WMoRhAl9 (P312)

WMoRhAl9 was built from WMoCuAl9 (P312; itself made from MoAl5 by substitution) by replacing Cu by Rh.

r2SCAN: meta-GGA DFT (our DFT code), gave the structure
PBEsol: plane-wave DFT (our DFT code), relaxed for itself

Computing times, on virtual CPUs of a shared AMD EPYC server
Method | k-points | One run
r2SCAN (our DFT code) | 8×8×4 | 54 s on 1 CPU
PBEsol (our DFT code) | 8×8×4 | 29 s on 1 CPU
MS0 (VASP) | 8×8×4 | not given
r2SCAN+SOC (our DFT code) | 8×8×4 | 79 s on 2 CPUs
HSE06 (our DFT code) | 8×8×4 | 53 s on 6 CPUs
PBEsol+DMFT (w2dynamics) | 8×8×4 | not given
One run is the wall time to compute the 12-atom cell from scratch, at fixed geometry with those k-points, plus any analysis of its bands, orbitals and charges, which differs between methods. DMFT's k-points and times are for primitive cells, which can have fewer atoms, and one run covers its bands and all the iterations of its loop.

The resistivity is only the part that phonons cause in a perfect, ordered crystal, by the Boltzmann equation with harmonic phonons and no thermal expansion. In tests, half of 74 compounds measured 1.1 to 2 times r2SCAN's value, or 1.2 to 2.1 times PBEsol's, in part from their defects. A quarter measured more, carbides often several times as much, and a few about a third less than was computed. Spin-orbit coupling is left out, and can matter with W: in tests with Ta, W, Re, Ir and Pt, leaving it out put the resistivity 4 to 36% low. The mean over directions is the inverse of the mean conductivity, and is near a polycrystal's value.

Formation energy (eV/atom): r2SCAN gives −0.280, PBEsol gives −0.253
Volume per atom (Å³): r2SCAN gives 14.90, PBEsol gives 14.88
Resistivity from phonons at 300 K (mean over directions), in μΩ cm: r2SCAN gives 45, PBEsol gives 46
Bulk modulus (GPa): PBEsol gives 144

It has no band gap in r2SCAN. It has none in HSE06 either. Dynamical mean-field theory (PBEsol+DMFT in w2dynamics; U = 3.2 eV and J = 0.53 eV on Mo d; U = 4.5 eV and J = 0.67 eV on Rh d) describes the paramagnet at 600 K. Such results depend on U and J. The paramagnet is a Fermi liquid. It has a mass enhancement of 1.1 and no large unscreened d moment.

At 0 K, r2SCAN finds no imaginary vibration in a supercell of 216 atoms.

The crystal is trigonal (P312). Its primitive cell in POSCAR format:
WMoRhAl9
1.0
4.8472 0 0
-2.4236 4.1978 0
0 0 8.7862
Al Rh Mo W
9 1 1 1
Direct
0.0022 0.6777 0.7549
0.3223 0.3245 0.7549
0.0022 0.3245 0.2451
0.3333 0.6667 0.5
0.6755 0.6777 0.2451
0.6755 0.9978 0.7549
0.3333 0.6667 0
0.6667 0.3333 0.5
0.3223 0.9978 0.2451
0 0 0
0.6667 0.3333 0
0 0 0.5